Relaxed structures: Mg2Sn2PAs3

The Mg and Sn atoms of Mg2Sn2PAs3 were arranged in different patterns on the sites that they share. All patterns used one cell of 16 atoms with 8 of these sites, and the atoms and the lattice relaxed.

Mg2Sn2PAs3 (P1), relaxed in r2SCAN (VASP):
16
Lattice="6.6152 -3.0285 -0.0029 3.8999 3.0285 5.3697 -2.7168 -6.0605 5.3757" pbc="T T T"
Mg 4.643 -3.022 0.735
As 2.635 -1.461 1.325
Sn 0.616 -2.958 2.03
P 5.256 -4.54 2.685
Sn 3.282 -5.987 3.342
Sn 3.282 0.072 3.34
As 1.263 -4.489 4.047
As 7.879 -1.459 4.043
Mg 5.874 -3.023 4.635
As 3.899 -7.52 5.372
As 3.899 -1.461 5.37
Mg 1.927 -3.024 6.109
As 6.534 -4.491 6.696
Sn 4.515 -5.988 7.402
P 2.54 -4.542 8.059
Mg 3.157 -3.025 10.009

Mg2Sn2PAs3 (P1), relaxed in PBEsol (VASP):
16
Lattice="6.5968 -3.031 -0.0055 3.8868 3.0307 5.3605 -2.7123 -6.0675 5.3713" pbc="T T T"
Mg 4.633 -3.026 0.741
As 2.628 -1.459 1.318
Sn 0.615 -2.961 2.029
P 5.241 -4.55 2.679
Sn 3.269 -5.992 3.337
Sn 3.27 0.073 3.334
As 1.255 -4.491 4.047
As 7.853 -1.458 4.039
Mg 5.851 -3.029 4.618
As 3.885 -7.526 5.364
As 3.886 -1.461 5.361
Mg 1.922 -3.029 6.11
As 6.514 -4.493 6.681
Sn 4.501 -5.995 7.392
P 2.529 -4.553 8.048
Mg 3.14 -3.032 9.987

Mg2Sn2PAs3 (Cc), relaxed in PBEsol (VASP):
{"group": "Cc", "cell": {"a": 11.852, "b": 8.506, "c": 8.529, "beta": 90.22}, "sites": [["As", "4a", 0.1248, 0.2591, 0.3669], ["As", "4a", 0.3679, 0.4999, 0.1186], ["As", "4a", 0.3836, 0.0063, 0.6195], ["Mg", "4a", 0.2443, 0.2322, 0.6268], ["Mg", "4a", 0.4965, 0.0112, 0.3695], ["P", "4a", 0.1249, 0.2495, 0.8744], ["Sn", "4a", 0.0074, 0.0015, 0.8694], ["Sn", "4a", 0.2513, 0.2271, 0.1155]]}

Mg2Sn2PAs3 (Pm), relaxed in PBEsol (VASP):
{"group": "Pm", "cell": {"a": 7.281, "b": 8.537, "c": 7.305, "beta": 108.79}, "sites": [["As", "1a", 0.6358, 0, 0.6202], ["As", "1b", 0.1186, 0.5, 0.1281], ["As", "2c", 0.1145, 0.2481, 0.615], ["As", "2c", 0.6374, 0.25, 0.1375], ["Mg", "1a", 0.2661, 0, 0.5053], ["Mg", "1b", 0.7265, 0.5, 0.9747], ["Mg", "2c", 0.737, 0.2575, 0.5149], ["P", "1a", 0.1234, 0, 0.1251], ["P", "1b", 0.6224, 0.5, 0.6193], ["Sn", "1a", 0.743, 0, 0.9863], ["Sn", "1b", 0.2686, 0.5, 0.5182], ["Sn", "2c", 0.2581, 0.2451, 0.9932]]}

Mg2Sn2PAs3 (Amm2), relaxed in PBEsol (VASP):
{"group": "Amm2", "cell": {"a": 8.546, "b": 8.457, "c": 11.926}, "sites": [["As", "2a", 0, 0, 0.6302], ["As", "2b", 0.5, 0, 0.1191], ["As", "8f", 0.2446, 0.2398, 0.8752], ["Mg", "4c", 0.2406, 0, 0.0131], ["Mg", "4d", 0, 0.2238, 0.2381], ["P", "2a", 0, 0, 0.1145], ["P", "2b", 0.5, 0, 0.6291], ["Sn", "4c", 0.2483, 0, 0.4949], ["Sn", "4e", 0.5, 0.2399, 0.2563]]}
